Relaxed structures from a DFT study of interstitial Cl in InN (P63mc)

They can include metastable forms and reference structures, such as a clean host or a free molecule. Learned potentials proposed many of the starting structures, and made any amorphous part.

A periodic cell (ClIn36N36, charge -1), relaxed in r2SCAN:
73
Lattice="10.6423 0 0 5.3212 9.2165 0 0 0 11.4437" pbc="T T T"
In 12.433 5.131 -0.001
In 10.661 8.199 0.001
Cl 0.018 0.008 1.095
N 3.569 2.057 2.147
N 7.102 2.055 2.151
N 5.332 5.12 2.151
N 8.884 5.125 2.156
N 12.424 5.126 2.158
N 10.655 8.192 2.16
N 10.655 2.251 2.28
N 7.283 8.095 2.275
N 14.032 8.1 2.269
In 1.798 1.032 2.848
In 5.334 1.019 2.829
In 8.877 1.033 2.847
In 3.55 4.106 2.828
In 7.116 4.106 2.826
In 5.336 7.17 2.845
In 10.654 4.197 2.937
In 8.965 7.123 2.937
In 12.348 7.126 2.934
N 1.798 1.035 5.025
N 5.339 1.028 5
N 8.882 1.034 5.023
N 3.56 4.106 4.999
N 7.117 4.108 4.998
N 5.339 7.174 5.021
N 10.659 4.14 5.101
N 8.917 7.157 5.102
N 12.405 7.16 5.1
In 3.575 2.063 5.692
In 7.104 2.064 5.688
In 10.662 2.063 5.678
In 5.339 5.12 5.685
In 7.12 8.198 5.68
In 14.202 8.198 5.683
In 8.868 5.117 5.756
In 12.452 5.119 5.753
In 10.661 8.222 5.751
N 3.579 2.064 7.849
N 7.086 2.064 7.846
N 10.654 2.056 7.848
N 5.333 5.102 7.843
N 7.111 8.194 7.849
N 8.868 5.117 7.91
N 12.44 5.117 7.907
N 10.654 8.21 7.905
N 14.196 8.193 7.85
In 1.797 1.035 8.52
In 8.867 1.035 8.518
In 10.654 4.096 8.548
In 5.333 7.158 8.519
In 8.878 7.175 8.548
In 5.333 1.039 8.58
In 3.57 4.096 8.58
In 7.095 4.096 8.58
In 12.428 7.173 8.55
N 1.853 1.067 10.649
N 8.827 1.068 10.646
N 5.341 7.108 10.646
N 5.341 1.027 10.745
N 3.562 4.108 10.745
N 7.115 4.106 10.746
N 10.661 4.153 10.707
N 8.928 7.152 10.707
N 12.394 7.154 10.71
In 3.571 2.059 11.417
In 7.112 2.057 11.421
In 10.662 2.14 11.388
In 5.338 5.128 11.422
In 8.889 5.129 11.441
In 7.186 8.161 11.389
In 14.14 8.163 11.383

A periodic cell (ClIn36N36, charge +1), relaxed in r2SCAN:
73
Lattice="10.6423 0 0 5.3212 9.2165 0 0 0 11.4437" pbc="T T T"
Cl 14.821 8.072 1.265
N 7.137 2.034 2.149
N 3.564 2.057 2.147
N 8.914 5.123 2.145
N 10.714 8.203 2.147
N 10.641 2.036 2.159
N 5.361 5.15 2.173
N 12.461 5.158 2.151
N 7.138 8.155 2.189
In 1.794 1.013 2.814
In 5.337 1.039 2.824
In 3.585 4.103 2.827
In 7.14 4.096 2.794
In 10.683 4.103 2.807
In 8.941 7.167 2.819
N 14.249 8.215 2.933
In 12.36 7.127 2.987
In 8.882 1.186 3.051
In 5.585 7.029 3.187
N 1.808 1.043 4.977
N 5.33 1.051 4.986
N 3.578 4.098 4.991
N 7.135 4.127 4.966
N 10.667 4.121 4.973
N 8.909 7.166 4.985
N 8.889 1.093 5.218
N 12.423 7.174 5.156
N 5.403 7.154 5.316
In 3.563 2.063 5.713
In 7.051 2.112 5.706
In 10.737 2.105 5.709
In 8.902 5.131 5.706
In 12.446 5.082 5.696
In 10.627 8.242 5.697
In 14.212 8.218 5.742
In 7.221 8.26 5.74
In 5.352 5.032 5.751
N 7.023 2.121 7.849
N 12.428 5.056 7.844
N 10.58 8.244 7.844
N 3.547 2.063 7.884
N 10.724 2.093 7.853
N 5.33 5.057 7.884
N 8.883 5.13 7.887
N 7.173 8.251 7.873
N 14.171 8.216 8.004
In 8.867 1.206 8.337
In 5.438 7.126 8.335
In 12.276 7.096 8.366
In 1.794 1.044 8.621
In 5.312 1.047 8.585
In 3.554 4.095 8.604
In 7.109 4.122 8.631
In 10.653 4.104 8.608
In 8.874 7.177 8.613
In 14.115 8.25 10.382
N 8.857 1.16 10.52
N 5.377 7.177 10.513
N 12.324 7.138 10.557
N 1.776 1.029 10.789
N 5.334 1.042 10.751
N 3.568 4.13 10.769
N 7.096 4.13 10.79
N 10.671 4.098 10.771
N 8.874 7.19 10.775
In 10.61 2.028 11.422
In 3.558 2.074 11.432
In 7.123 2.057 11.412
In 8.897 5.135 11.43
In 5.324 5.213 11.422
In 12.437 5.169 11.418
In 7.066 8.181 11.435
In 10.669 8.207 11.416

A periodic cell (ClIn36N36, atomic moments summing to 0.8 μB), relaxed in r2SCAN:
73
Lattice="10.6423 0 0 5.3212 9.2165 0 0 0 11.4437" pbc="T T T"
Cl 15.851 9.127 1.211
N 3.579 2.067 2.145
N 7.102 2.073 2.14
N 5.346 5.118 2.14
N 10.684 2.242 2.244
N 8.905 5.137 2.155
N 12.452 5.138 2.15
N 7.301 8.128 2.246
N 10.678 8.214 2.15
N 14.053 8.125 2.257
In 5.34 1.042 2.837
In 3.572 4.104 2.837
In 7.132 4.118 2.827
In 1.818 1.047 2.857
In 8.864 1.114 2.886
In 10.672 4.193 2.924
In 5.397 7.122 2.889
In 8.979 7.138 2.926
In 12.319 7.112 2.917
N 1.802 1.04 5.022
N 5.343 1.042 5.004
N 8.891 1.05 5.038
N 3.573 4.107 5.003
N 7.128 4.116 4.994
N 5.353 7.178 5.039
N 10.672 4.142 5.082
N 8.925 7.167 5.084
N 12.431 7.177 5.06
In 3.573 2.064 5.708
In 7.104 2.078 5.7
In 10.678 2.074 5.698
In 5.351 5.115 5.699
In 8.882 5.126 5.745
In 12.464 5.125 5.737
In 7.137 8.211 5.697
In 10.67 8.232 5.737
In 14.219 8.213 5.696
N 3.557 2.051 7.87
N 7.083 2.066 7.853
N 10.656 2.055 7.862
N 5.333 5.095 7.851
N 8.874 5.119 7.898
N 12.439 5.114 7.889
N 7.112 8.196 7.862
N 10.652 8.211 7.889
N 14.193 8.193 7.859
In 8.864 1.042 8.513
In 5.336 7.151 8.507
In 8.881 7.172 8.549
In 12.416 7.165 8.528
In 1.78 1.025 8.561
In 5.328 1.038 8.573
In 3.565 4.092 8.575
In 7.103 4.099 8.579
In 10.655 4.098 8.551
N 5.33 7.107 10.642
N 1.793 1.03 10.719
N 5.324 1.028 10.739
N 8.824 1.055 10.65
N 3.555 4.091 10.741
N 7.116 4.104 10.744
N 10.655 4.131 10.712
N 12.364 7.135 10.694
N 8.914 7.152 10.71
In 14.117 8.148 11.269
In 3.549 2.045 11.422
In 7.098 2.056 11.41
In 10.63 2.119 11.408
In 5.333 5.115 11.409
In 8.889 5.126 11.435
In 12.428 5.111 11.428
In 7.159 8.136 11.398
In 10.645 8.204 11.428

A periodic cell (ClIn36N36, charge +1), relaxed in r2SCAN:
73
Lattice="10.6423 0 0 5.3212 9.2165 0 0 0 11.4437" pbc="T T T"
In 5.295 5.018 0.024
In 7.079 8.2 0.016
In 14.075 8.244 0.022
N 3.601 2.101 2.119
N 10.553 2.088 2.121
N 8.847 5.043 2.118
N 10.702 8.233 2.117
N 7.083 2.053 2.159
N 5.306 5.048 2.157
N 12.395 5.122 2.159
N 14.109 8.235 2.157
N 7.105 8.211 2.277
In 1.757 1.197 2.627
In 5.205 7.114 2.627
In 9 7.087 2.624
In 5.317 1.036 2.858
In 8.839 1.035 2.885
In 3.525 4.109 2.894
In 7.077 4.085 2.884
In 10.623 4.098 2.878
In 12.402 7.165 2.893
In 7.191 8.258 4.662
N 1.786 1.156 4.815
N 8.979 7.128 4.815
N 5.287 7.163 4.803
N 5.315 1.032 5.025
N 7.081 4.119 5.048
N 10.618 4.091 5.039
N 8.87 1.017 5.051
N 3.549 4.118 5.055
N 12.425 7.178 5.054
In 10.667 2.025 5.696
In 3.531 2.052 5.689
In 7.093 2.061 5.707
In 12.394 5.121 5.704
In 5.317 5.189 5.702
In 8.852 5.167 5.694
In 10.625 8.195 5.688
In 14.233 8.174 5.706
Cl 6.502 7.882 6.965
N 3.496 2.01 7.865
N 7.069 2.043 7.866
N 10.628 2.016 7.875
N 5.257 5.127 7.897
N 8.822 5.141 7.872
N 12.365 5.103 7.863
N 14.152 8.149 7.902
N 10.57 8.184 7.865
In 5.297 1.022 8.538
In 8.832 1.001 8.543
In 3.488 4.067 8.524
In 7.045 4.093 8.54
In 10.597 4.083 8.524
In 12.348 7.151 8.525
N 7.048 8.18 8.62
In 1.744 1.139 8.733
In 8.937 7.104 8.726
In 5.043 7.017 8.91
N 5.313 1.036 10.701
N 8.835 1.03 10.707
N 3.51 4.11 10.692
N 7.069 4.084 10.705
N 10.626 4.104 10.691
N 12.391 7.153 10.693
N 1.753 1.065 10.903
N 8.877 7.154 10.896
N 5.247 7.141 11.029
In 3.582 2.088 11.417
In 7.077 2.052 11.431
In 10.562 2.087 11.418
In 8.845 5.057 11.415
In 12.387 5.12 11.422
In 10.675 8.228 11.414

A periodic cell (ClIn70N70, charge +1), relaxed in r2SCAN:
141
Lattice="10.6423 6.1444 -5.7219 3.5474 12.2887 5.7219 12.4161 -3.0722 5.7219" pbc="T T T"
N 10.627 8.164 -3.569
N 12.443 5.089 -3.541
In 12.409 7.146 -2.864
N 8.872 5.128 -2.815
In 6.981 4.042 -2.744
In 8.86 7.315 -2.695
In 10.902 3.944 -2.564
N 1.763 1.006 -0.711
N 14.212 4.103 -0.698
N 17.754 4.091 -0.729
N 12.421 7.167 -0.69
N 15.957 7.17 -0.696
N 10.664 10.245 -0.709
N 14.187 10.241 -0.694
N 12.427 13.342 -0.717
N 7.066 4.086 -0.598
N 8.877 7.217 -0.553
N 10.713 4.063 -0.469
In 3.539 2.04 -0.022
In 7.086 2.03 0.028
In 14.195 2.051 -0.026
In 5.295 5.128 0.033
In 8.874 5.121 -0.006
In 15.992 5.122 -0.015
In 19.533 5.101 -0.043
In 7.066 8.217 0.036
In 10.684 8.219 0.043
In 14.193 8.2 0.001
In 17.73 8.197 -0.015
In 8.879 11.265 -0.038
In 12.426 11.294 -0.02
In 15.958 11.273 -0.019
In 14.18 14.405 -0.032
In 10.652 1.977 0.071
In 12.49 5.153 0.076
Cl 12.993 17.204 1.255
N 5.338 -1.008 2.146
N 17.751 2.04 2.122
N 14.202 2.052 2.141
N 19.534 5.098 2.128
N 21.293 8.166 2.139
N 8.877 11.274 2.131
N 19.532 11.267 2.134
N 17.734 14.343 2.145
N 10.651 14.369 2.123
N 3.529 2.037 2.152
N 10.647 2.01 2.219
N 7.08 2.052 2.187
N 1.781 5.111 2.161
N 5.309 5.118 2.192
N 8.866 5.119 2.168
N 12.444 5.136 2.229
N 15.992 5.125 2.158
N 7.073 8.207 2.192
N 10.661 8.203 2.204
N 14.193 8.198 2.175
N 17.737 8.186 2.156
N 15.969 11.249 2.152
N 12.432 11.294 2.155
N 14.218 14.353 2.154
In 15.965 1.025 2.835
In 10.643 4.089 2.816
In 14.223 4.086 2.837
In 17.762 4.084 2.83
In 8.862 7.172 2.825
In 19.513 7.159 2.809
In 23.072 7.159 2.837
In 14.192 10.247 2.85
In 17.76 10.242 2.804
In 21.277 10.207 2.832
In 10.649 10.268 2.821
In 8.881 13.315 2.827
In 15.979 13.29 2.816
In 19.488 13.306 2.835
In 12.427 13.351 2.827
In 17.79 16.386 2.848
In 5.305 1.028 2.859
In 8.842 1.035 2.88
In 12.452 1.031 2.872
In 3.54 4.08 2.861
In 7.092 4.101 2.857
In 5.315 7.159 2.874
In 12.43 7.183 2.893
In 15.966 7.171 2.853
In 7.116 10.259 2.856
In 24.747 14.373 4.634
N 10.632 -1.938 4.792
N 3.597 10.23 4.783
N 22.951 13.267 4.795
N 8.856 1.017 5.039
N 12.426 0.997 5.034
N 15.969 1.016 5.007
N 7.091 4.101 5.029
N 10.63 4.076 4.985
N 14.203 4.06 4.993
N 17.762 4.081 4.995
N 5.301 7.183 5.038
N 8.846 7.163 4.992
N 15.968 7.172 5.041
N 19.535 7.155 4.976
N 21.301 10.239 5.001
N 7.081 10.253 5.022
N 10.619 10.264 4.979
N 14.195 10.252 5.039
N 17.773 10.253 4.967
N 8.87 13.32 5
N 12.416 13.35 4.996
N 15.968 13.331 4.986
N 19.509 13.315 5.003
N 12.417 7.171 5.072
In 12.418 5.072 5.633
In 15.971 5.086 5.646
In 10.6 8.218 5.636
In 17.781 8.213 5.632
In 12.383 11.292 5.635
In 16.014 11.281 5.635
In 12.388 -1.067 5.695
In 10.646 2.035 5.688
In 14.194 2.025 5.715
In 8.877 5.121 5.686
In 7.088 8.2 5.696
In 14.194 8.203 5.716
In 5.282 11.248 5.707
In 8.853 11.279 5.702
In 19.533 11.271 5.695
In 23.065 11.3 5.668
In 21.293 14.331 5.668
N 12.411 5.033 7.796
N 15.971 5.059 7.804
N 10.565 8.227 7.795
N 17.809 8.226 7.791
N 12.358 11.32 7.793
N 16.044 11.31 7.796
N 19.526 11.269 7.867
N 14.173 8.207 7.96
In 12.262 7.077 8.329
In 16.089 7.11 8.344
In 14.198 10.423 8.338
In 10.649 10.245 8.543
In 14.196 4.092 8.552
In 17.754 10.239 8.558

A periodic cell (ClIn70N70, charge +1), relaxed in r2SCAN:
141
Lattice="10.6423 6.1444 -5.7219 3.5474 12.2887 5.7219 12.4161 -3.0722 5.7219" pbc="T T T"
N 10.63 8.167 -3.57
N 12.443 5.092 -3.542
In 12.411 7.149 -2.864
N 8.859 5.132 -2.819
In 6.973 4.043 -2.737
In 8.863 7.31 -2.709
In 10.91 3.947 -2.563
N 1.763 1.008 -0.711
N 14.21 4.106 -0.699
N 17.752 4.091 -0.729
N 12.421 7.168 -0.691
N 15.956 7.169 -0.695
N 10.662 10.244 -0.709
N 14.184 10.242 -0.693
N 12.426 13.343 -0.713
N 7.061 4.085 -0.593
N 8.876 7.214 -0.567
N 10.711 4.065 -0.468
In 3.538 2.041 -0.02
In 7.084 2.029 0.03
In 14.196 2.051 -0.029
In 5.294 5.127 0.036
In 8.872 5.12 -0.01
In 15.992 5.122 -0.015
In 19.53 5.103 -0.042
In 7.071 8.214 0.033
In 10.679 8.215 0.039
In 14.193 8.201 0
In 17.729 8.196 -0.017
In 8.88 11.265 -0.039
In 12.425 11.293 -0.02
In 15.957 11.27 -0.022
In 14.182 14.399 -0.026
In 10.652 1.978 0.069
In 12.487 5.154 0.079
Cl 12.97 17.15 1.261
N 5.341 -1.006 2.146
N 17.746 2.04 2.12
N 14.202 2.054 2.137
N 19.532 5.101 2.129
N 21.294 8.167 2.141
N 15.969 11.246 2.149
N 8.877 11.275 2.13
N 19.535 11.266 2.123
N 17.736 14.344 2.145
N 10.648 14.37 2.125
N 3.531 2.038 2.152
N 10.647 2.014 2.216
N 7.081 2.051 2.188
N 1.782 5.113 2.16
N 5.308 5.12 2.194
N 8.866 5.118 2.163
N 12.441 5.135 2.23
N 15.991 5.123 2.16
N 7.074 8.209 2.189
N 10.661 8.201 2.201
N 14.192 8.195 2.175
N 17.735 8.182 2.154
N 12.43 11.295 2.156
N 14.221 14.352 2.162
In 15.962 1.024 2.833
In 10.64 4.09 2.825
In 14.222 4.086 2.84
In 17.762 4.082 2.831
In 8.861 7.168 2.82
In 19.513 7.16 2.811
In 23.074 7.16 2.838
In 14.191 10.245 2.848
In 17.762 10.239 2.798
In 21.282 10.208 2.829
In 10.648 10.267 2.82
In 8.879 13.314 2.828
In 15.983 13.285 2.817
In 19.493 13.307 2.828
In 12.426 13.351 2.83
In 17.792 16.387 2.847
In 5.306 1.029 2.86
In 8.844 1.036 2.879
In 12.452 1.034 2.869
In 3.541 4.08 2.863
In 7.093 4.102 2.851
In 5.318 7.159 2.876
In 12.429 7.183 2.893
In 15.965 7.169 2.855
In 7.118 10.258 2.856
In 24.75 14.381 4.642
N 10.634 -1.935 4.801
N 3.594 10.229 4.795
N 22.952 13.27 4.796
N 8.857 1.019 5.038
N 12.426 1 5.031
N 15.968 1.018 5.006
N 7.087 4.098 5.021
N 10.632 4.075 4.992
N 14.205 4.063 4.996
N 17.764 4.08 4.998
N 5.3 7.183 5.04
N 8.845 7.164 4.985
N 15.969 7.171 5.045
N 19.534 7.155 4.979
N 21.301 10.241 4.999
N 7.08 10.254 5.023
N 10.619 10.264 4.979
N 14.195 10.253 5.038
N 17.773 10.252 4.96
N 8.867 13.321 5
N 12.414 13.349 4.997
N 15.968 13.331 4.986
N 19.508 13.315 4.996
N 12.418 7.171 5.074
In 12.42 5.072 5.636
In 10.6 8.217 5.632
In 17.782 8.214 5.634
In 12.384 11.292 5.634
In 16.016 11.281 5.634
In 12.392 -1.063 5.695
In 10.647 2.034 5.692
In 14.195 2.026 5.715
In 8.873 5.12 5.677
In 15.974 5.085 5.65
In 7.09 8.2 5.695
In 14.195 8.204 5.715
In 5.282 11.249 5.707
In 8.853 11.279 5.701
In 19.532 11.27 5.69
In 23.065 11.302 5.669
In 21.294 14.329 5.666
N 12.416 5.037 7.799
N 15.974 5.061 7.81
N 10.571 8.23 7.792
N 17.808 8.227 7.794
N 12.363 11.32 7.794
N 16.045 11.312 7.795
N 19.526 11.27 7.862
N 14.177 8.21 7.967
In 12.263 7.079 8.333
In 14.202 10.428 8.346
In 16.092 7.11 8.355
In 10.651 10.247 8.544
In 14.198 4.091 8.557
In 17.756 10.242 8.557

A periodic cell (ClIn70N70, charge +1), relaxed in r2SCAN:
141
Lattice="10.6423 6.1444 -5.7219 3.5474 12.2887 5.7219 12.4161 -3.0722 5.7219" pbc="T T T"
N 8.895 5.115 -3.559
N 12.439 5.083 -3.585
N 10.639 8.189 -3.568
In 7.111 4.093 -2.895
In 10.662 4.063 -2.886
In 8.871 7.166 -2.876
In 12.411 7.151 -2.916
In 14.205 4.229 -2.719
N 10.668 10.258 -0.757
N 1.768 1 -0.677
N 7.098 4.069 -0.737
N 10.662 4.073 -0.718
N 17.735 4.097 -0.698
N 8.875 7.168 -0.687
N 12.436 7.152 -0.747
N 15.978 7.171 -0.706
N 14.201 10.247 -0.715
N 12.426 13.321 -0.715
N 14.198 4.138 -0.573
In 5.317 5.079 -0.078
In 8.869 5.086 -0.082
In 10.684 8.216 -0.097
In 8.907 11.293 -0.096
In 3.544 2.039 -0.023
In 7.086 2.038 -0.006
In 14.182 2.047 -0.007
In 12.389 5.137 0.025
In 15.996 5.144 0.041
In 19.507 5.119 0.005
In 7.106 8.201 -0.011
In 14.195 8.195 -0.043
In 17.737 8.22 -0.011
In 12.429 11.274 -0.027
In 15.96 11.312 -0.033
In 14.229 14.31 -0.031
In 10.573 2.067 0.078
Cl 17.189 14.031 1.25
N 5.312 -1.031 2.139
N 3.546 2.033 2.148
N 8.871 5.043 2.08
N 1.784 5.13 2.137
N 5.31 5.051 2.081
N 10.722 8.225 2.064
N 14.192 8.177 2.124
N 8.935 11.32 2.065
N 12.413 11.265 2.146
N 19.489 11.306 2.135
N 10.627 14.35 2.124
N 7.092 2.045 2.161
N 10.612 2.041 2.226
N 14.179 2.045 2.168
N 17.745 2.061 2.2
N 12.389 5.122 2.183
N 15.977 5.126 2.202
N 19.51 5.122 2.178
N 7.115 8.207 2.237
N 17.744 8.221 2.162
N 21.277 8.196 2.154
N 15.915 11.263 2.159
N 14.163 14.298 2.162
In 5.203 7.104 2.623
In 9.025 7.085 2.615
In 7.099 10.421 2.617
In 5.324 1.028 2.843
In 15.955 1.02 2.83
In 3.534 4.079 2.837
In 7.086 4.096 2.837
In 14.179 4.096 2.829
In 12.438 7.169 2.849
In 15.967 7.189 2.828
In 19.508 7.175 2.847
In 23.068 7.177 2.803
In 10.642 10.242 2.823
In 14.159 10.201 2.838
In 21.265 10.249 2.807
In 17.716 10.278 2.834
In 8.878 13.335 2.849
In 12.363 13.31 2.839
In 8.843 1.006 2.878
In 12.407 1.022 2.85
In 10.634 4.083 2.883
In 17.746 4.104 2.887
N 17.737 14.339 2.893
In 19.632 13.262 2.999
In 15.691 13.156 3.153
In 7.179 8.241 4.638
N 5.28 7.145 4.786
N 8.979 7.132 4.797
N 7.118 10.355 4.799
N 10.631 -2.057 5.041
N 8.855 1.02 5.041
N 12.409 1.021 5.026
N 15.945 1.007 4.995
N 7.085 4.123 5.011
N 10.619 4.104 5.044
N 14.164 4.092 4.995
N 12.414 7.173 5.014
N 15.941 7.187 4.986
N 19.512 7.176 5.036
N 3.567 10.218 5.012
N 10.634 10.237 4.995
N 14.177 10.236 5.014
N 17.725 10.272 5.003
N 21.278 10.268 4.975
N 8.871 13.31 5.015
N 12.404 13.306 5.014
N 23.066 13.326 5.016
N 17.74 4.099 5.067
N 19.548 13.303 5.145
N 15.898 13.277 5.242
In 15.923 5.14 5.643
In 17.706 8.214 5.641
In 12.411 -1.03 5.702
In 10.633 2.049 5.703
In 14.187 2.05 5.689
In 12.404 5.125 5.699
In 8.847 5.171 5.683
In 10.63 8.192 5.683
In 14.175 8.193 5.716
In 5.353 11.223 5.685
In 19.509 11.237 5.746
In 8.86 11.257 5.684
In 12.405 11.26 5.708
In 23.061 11.271 5.679
In 24.855 14.324 5.711
In 15.943 11.199 5.8
In 21.318 14.357 5.762
N 15.896 5.15 7.802
N 17.669 8.238 7.803
N 12.399 5.13 7.87
N 10.63 8.191 7.86
N 14.184 8.195 7.883
N 15.941 11.247 7.948
N 19.497 11.245 7.905
N 12.399 11.256 7.881
In 14.165 4.099 8.559
In 12.419 7.173 8.566
In 15.957 7.166 8.56
In 10.629 10.235 8.575
In 14.16 10.23 8.6
In 17.72 10.245 8.606

A periodic cell (ClIn36N36, charge +1), relaxed in r2SCAN:
73
Lattice="10.6423 0 0 5.3212 9.2165 0 0 0 11.4437" pbc="T T T"
In 5.333 5.158 0.005
In 7.112 8.241 0.001
N 11.229 2.316 1.867
Cl 10.183 0.894 2.004
N 3.653 2.134 2.103
N 8.867 5.084 2.15
N 12.417 5.067 2.134
N 7.035 2.052 2.164
N 5.345 5.161 2.168
N 14.073 8.066 2.186
N 7.146 8.203 2.181
N 10.624 8.184 2.166
In 5.259 1.022 2.831
In 3.579 4.143 2.849
In 2.062 1.011 2.901
In 7.08 4.094 2.858
In 10.635 4.126 2.862
In 12.316 7.042 2.852
In 8.869 7.128 2.851
In 5.324 7.2 2.857
In 8.173 0.674 3.258
N 1.798 1.042 5.026
N 5.342 1.033 5.007
N 3.563 4.122 5.014
N 7.09 4.114 5.021
N 10.634 4.088 5.016
N 5.327 7.195 5.019
N 8.883 7.175 5.014
N 12.411 7.184 5.018
N 8.794 0.995 5.228
In 10.64 2.038 5.694
In 3.578 2.086 5.725
In 8.859 5.137 5.708
In 12.422 5.124 5.701
In 5.332 5.154 5.724
In 7.11 8.19 5.705
In 10.642 8.206 5.725
In 7.03 2.127 5.828
In 14.2 8.113 5.817
N 3.579 2.079 7.874
N 10.654 2.067 7.869
N 8.843 5.146 7.864
N 12.432 5.149 7.854
N 5.329 5.154 7.891
N 7.093 8.191 7.861
N 10.639 8.213 7.887
N 7.075 2.085 7.953
N 14.191 8.182 7.951
In 1.81 1.024 8.494
In 8.863 1.038 8.533
In 10.638 4.152 8.481
In 5.319 1.031 8.612
In 3.554 4.129 8.565
In 7.088 4.133 8.615
In 5.338 7.188 8.624
In 8.865 7.186 8.575
In 12.397 7.179 8.597
N 10.657 4.234 10.638
N 1.859 1.029 10.65
N 8.932 1.084 10.697
N 3.564 4.14 10.73
N 8.867 7.199 10.742
N 5.365 1.043 10.769
N 7.103 4.118 10.779
N 5.328 7.216 10.793
N 12.421 7.212 10.755
In 10.761 2.176 11.105
In 3.583 2.091 11.39
In 7.154 2.06 11.432
In 8.876 5.155 11.422
In 12.439 5.163 11.415
In 10.64 8.213 11.436
In 14.182 8.252 11.43

A periodic cell (ClIn36N36, charge +1), relaxed in HSE06:
73
Lattice="10.6423 0 0 5.3212 9.2165 0 0 0 11.4437" pbc="T T T"
Cl 14.801 8.016 1.285
N 7.132 2.038 2.147
N 3.562 2.06 2.15
N 8.906 5.123 2.149
N 10.698 8.202 2.146
N 10.641 2.035 2.161
N 5.367 5.138 2.18
N 12.451 5.159 2.152
N 7.135 8.166 2.189
In 1.794 1.019 2.829
In 5.337 1.038 2.826
In 3.578 4.108 2.83
In 7.138 4.088 2.816
In 10.678 4.1 2.814
In 8.929 7.17 2.822
N 14.21 8.216 2.906
In 8.877 1.177 3.028
In 12.336 7.124 2.994
In 5.589 7.027 3.16
N 1.809 1.045 4.993
N 5.334 1.051 4.99
N 3.576 4.104 4.995
N 7.135 4.121 4.985
N 10.666 4.12 4.98
N 8.904 7.171 4.988
N 8.891 1.083 5.182
N 12.418 7.175 5.152
N 5.401 7.156 5.264
In 3.568 2.068 5.708
In 7.066 2.1 5.708
In 10.721 2.099 5.706
In 5.352 5.049 5.743
In 8.901 5.136 5.708
In 12.442 5.087 5.7
In 10.626 8.239 5.702
In 14.216 8.214 5.734
In 7.204 8.251 5.739
N 12.428 5.064 7.848
N 10.586 8.243 7.848
N 3.555 2.066 7.88
N 7.039 2.111 7.852
N 10.718 2.098 7.852
N 5.333 5.067 7.876
N 8.884 5.135 7.886
N 7.168 8.245 7.872
N 14.182 8.217 8.003
In 8.875 1.205 8.371
In 5.444 7.124 8.378
In 12.283 7.103 8.382
In 1.798 1.048 8.604
In 5.316 1.049 8.585
In 3.558 4.097 8.6
In 7.112 4.122 8.611
In 10.653 4.11 8.601
In 8.877 7.177 8.607
In 14.129 8.249 10.395
N 8.867 1.15 10.545
N 5.381 7.175 10.539
N 12.335 7.147 10.563
N 5.337 1.046 10.75
N 1.782 1.034 10.77
N 3.57 4.131 10.765
N 7.102 4.129 10.771
N 10.67 4.104 10.763
N 8.876 7.192 10.768
In 10.627 2.038 11.42
In 3.56 2.073 11.432
In 7.123 2.063 11.409
In 8.894 5.137 11.429
In 5.333 5.197 11.424
In 12.439 5.169 11.416
In 7.076 8.193 11.432
In 10.669 8.211 11.412

A periodic cell (ClIn36N36, net moment 1 μB), relaxed in HSE06:
73
Lattice="10.6423 0 0 5.3212 9.2165 0 0 0 11.4437" pbc="T T T"
Cl 14.79 7.945 1.273
N 7.137 2.037 2.146
N 8.911 5.123 2.148
N 10.7 8.204 2.146
N 10.645 2.035 2.156
N 3.567 2.061 2.151
N 5.373 5.139 2.185
N 12.455 5.164 2.154
N 7.134 8.168 2.188
In 1.799 1.019 2.828
In 5.341 1.039 2.827
In 3.582 4.109 2.831
In 7.143 4.087 2.816
In 10.682 4.1 2.812
In 8.929 7.17 2.821
N 14.223 8.206 2.901
In 8.884 1.166 3.017
In 12.336 7.126 3
In 5.596 7.029 3.176
N 1.808 1.044 4.993
N 5.332 1.05 4.991
N 3.574 4.103 4.996
N 7.135 4.12 4.985
N 10.664 4.118 4.978
N 8.901 7.17 4.987
N 8.891 1.077 5.175
N 12.416 7.173 5.157
N 5.398 7.154 5.284
In 3.568 2.067 5.71
In 7.068 2.098 5.703
In 10.719 2.098 5.703
In 5.352 5.043 5.747
In 8.901 5.135 5.708
In 12.441 5.084 5.702
In 10.623 8.239 5.7
In 14.211 8.214 5.741
In 7.206 8.252 5.741
N 7.04 2.113 7.847
N 10.72 2.101 7.849
N 12.429 5.067 7.849
N 10.586 8.245 7.846
N 3.555 2.069 7.881
N 5.333 5.069 7.88
N 8.883 5.138 7.884
N 7.167 8.247 7.875
N 14.178 8.223 8.004
In 8.877 1.209 8.368
In 5.436 7.128 8.375
In 12.281 7.104 8.381
In 1.798 1.05 8.606
In 5.317 1.051 8.583
In 3.557 4.099 8.603
In 7.113 4.122 8.611
In 10.652 4.114 8.599
In 8.877 7.179 8.607
In 14.123 8.263 10.388
N 8.866 1.158 10.546
N 5.375 7.174 10.539
N 12.331 7.153 10.562
N 5.334 1.048 10.747
N 1.781 1.035 10.771
N 3.567 4.133 10.767
N 7.101 4.13 10.77
N 10.669 4.11 10.761
N 8.873 7.192 10.768
In 10.63 2.045 11.418
In 3.559 2.075 11.434
In 7.119 2.066 11.41
In 8.893 5.139 11.428
In 5.333 5.196 11.427
In 12.438 5.176 11.418
In 7.073 8.193 11.43
In 10.665 8.213 11.412
